Crystal record: CsHfCl3 (P63/mmc)

CsHfCl3 was derived from CsTiI3 (P63/mmc) by replacing Ti by Hf, then replacing I by Cl.

The geometry is from r2SCAN (VASP, 450 eV cutoff) under symmetry constraints. Single-point runs followed with the hybrid HSE06 (VASP). Values from PBEsol (VASP) follow a separate relaxation.

Computing times, on virtual CPUs of a shared Intel Xeon server
Method | k-points | One run
r2SCAN (VASP) | 4×4×5 | not given
r2SCAN (GPAW) | 4×4×5 | 2.8 min on 2 CPUs
PBEsol (VASP) | 4×4×5 | not given
TASK (VASP) | 4×4×5 | not given
HSE06 (VASP) | 4×4×6 | not given
One run is the wall time to compute the 10-atom cell from scratch, at fixed geometry with those k-points, plus any analysis of its bands, orbitals and charges, which differs between methods. HSE06 (VASP) takes its exact exchange from every second k-point along each axis.

HSE06 tends to make a metal's bands too wide and its moments too large, so a GGA is often nearer to measurement. The density of states is a broadened average over interpolated bands, and can be 20% or more from the value at the Fermi level itself.

Property | r2SCAN | HSE06 | PBEsol
Formation energy (eV/atom) | −1.819 | n/a | −1.638
Volume per atom (Å³) | 28.46 | n/a | 27.31
Density of states at E_F (states/eV per atom) | 0.42 | 0.26 | 0.53
Highest phonon at Γ (cm⁻¹) | n/a | n/a | 271

It has no band gap in r2SCAN, and the states at the Fermi level are mainly Hf d. It has none in HSE06 either. With 6×6×7 k-points in place of 4×4×5, r2SCAN gives a density of states at E_F of 0.47 states/eV per atom. The hybrid M06-SX in the program VASP has no result, as it failed a test of convergence.

At 0 K, PBEsol finds no imaginary vibration at the zone centre.

The crystal is hexagonal (P63/mmc). Its primitive cell in JSON:
{"lattice_angstrom": [[3.8505, 0.0, 6.6692], [-7.701, 0.0, 0.0], [0.0, -5.5417, 0.0]], "species": ["Hf", "Hf", "Cl", "Cl", "Cl", "Cl", "Cl", "Cl", "Cs", "Cs"], "fractional": [[0.0, 0.0, 0.0], [0.0, 0.0, 0.5], [0.8335, 0.6669, 0.25], [0.1665, 0.3331, 0.75], [0.1665, 0.8335, 0.75], [0.8335, 0.1665, 0.25], [0.3331, 0.1665, 0.25], [0.6669, 0.8335, 0.75], [0.3333, 0.6667, 0.25], [0.6667, 0.3333, 0.75]]}